Computed properties of TiTa3V2C6 (C2/m)

TiTa3V2C6 was derived from ZrTa3V2C6 (C2/m; itself made from TaC by substitution) by replacing Zr by Ti.

Method
Quantum ESPRESSO relaxed the cell in PBE, with SPMS 1.0 norm-conserving PBE pseudopotentials, cutoffs of 80 Ry for the orbitals and 320 Ry for the density, and Gaussian smearing of 0.1 eV. A copy was also relaxed with the machine-learned potential PET-MAD-S 1.6.

Computing times, on virtual CPUs of a shared server
Method | k-points | One run
PBE (Quantum ESPRESSO) | 7×7×6 | 3.1 min on 16 CPUs
PET-MAD-S 1.6 | n/a | under 1 s on 1 CPU
One run is the wall time to compute the 12-atom cell from scratch, at fixed geometry with those k-points, plus any analysis of its bands, orbitals and charges, which differs between methods.

The density of states is a broadened average over interpolated bands, and can be 20% or more from the value at the Fermi level itself. The formation energy's elemental references include diamond-cubic C. The k-mesh alone can make changes of about 3% in the density of states, so its trend here is hardly resolved.

Structure
The crystal is monoclinic (C2/m). Its primitive cell in fractional coordinates:
a, b, c = 5.354, 5.354, 5.308 Å; α, β, γ = 99.69°, 99.69°, 119.99°
C 0.0805 0.4158 0.2418
C 0.4158 0.0805 0.2418
C 0.256 0.256 0.7613
C 0.744 0.744 0.2387
C 0.5842 0.9195 0.7582
C 0.9195 0.5842 0.7582
V 0.6672 0.3328 0
V 0.3328 0.6672 0
Ti 0 0 0
Ta 0.8336 0.1664 0.5
Ta 0.1664 0.8336 0.5
Ta 0.5 0.5 0.5

Properties
Method | Formation energy (eV/atom) | Volume per atom (Å³) | Bulk modulus (GPa) | Density of states within 0.4 eV of E_F (states/eV per atom)
PBE | −0.647 | 10.34 | n/a | 0.41
PET-MAD-S 1.6 | −0.745 | 10.22 | 237 | n/a

It has no band gap in PBE.

Stability
At 0 K, PET-MAD-S 1.6 finds no imaginary vibration at the zone centre.